Trigonal Co5Pd4Ni from first principles

The starting structure is that of Co (P6_3/mmc), with 2/5 of the Co replaced by Pd and 1/10 of the Co replaced by Ni in one ordered arrangement.

PBEsol: plane-wave DFT (VASP), gave the structure
PET-OMat-S: machine-learned potential, relaxed for itself
r2SCAN: meta-GGA DFT (VASP), at the PBEsol geometry

Computing times, on virtual CPUs of a shared Intel Xeon server
Method | k-points | One run
PBEsol (VASP) | 14×14×2 | 3.9 min on 4 CPUs
r2SCAN (VASP) | 14×14×2 | 11 min on 6 CPUs
OFR2 (VASP) | 14×14×2 | 6.2 min on 6 CPUs
PET-OMat-S | n/a | under 1 s on 1 CPU
One run is the wall time to compute the 10-atom cell from scratch, at fixed geometry with those k-points, plus any analysis of its bands, orbitals and charges, which differs between methods.

The spins were started parallel, and another order may lie lower.

data_Co5Pd4Ni
_symmetry_space_group_name_H-M 'P3m1'
_symmetry_Int_Tables_number 156
_cell_length_a 2.614
_cell_length_b 2.614
_cell_length_c 20.778
_cell_angle_alpha 90
_cell_angle_beta 90
_cell_angle_gamma 120
loop_
_atom_site_label
_atom_site_fract_x
_atom_site_fract_y
_atom_site_fract_z
Co1 0.3333 0.6667 0.0615
Co2 0.6667 0.3333 0.1505
Co3 0.6667 0.3333 0.3563
Co4 0.6667 0.3333 0.5396
Co5 0.6667 0.3333 0.744
Ni1 0.3333 0.6667 0.4479
Pd1 0.3333 0.6667 0.2536
Pd2 0.3333 0.6667 0.6421
Pd3 0.3333 0.6667 0.8448
Pd4 0.6667 0.3333 0.9597

Formation energy (eV/atom): PBEsol gives 0.091, PET-OMat-S gives 0.076
Spin moment per atom (μB): PBEsol gives 1.09, r2SCAN gives 1.16
Volume per atom (Å³): PBEsol gives 12.29, PET-OMat-S gives 12.87
Bulk modulus (GPa): PET-OMat-S gives 177

It has no band gap in PBEsol, and the states at the Fermi level are mainly Co d and Pd d. In Quantum ESPRESSO, PBEsol converged to another spin state.

At 0 K, PET-OMat-S finds no imaginary vibration at the zone centre. In PBEsol it is unstable against its elements.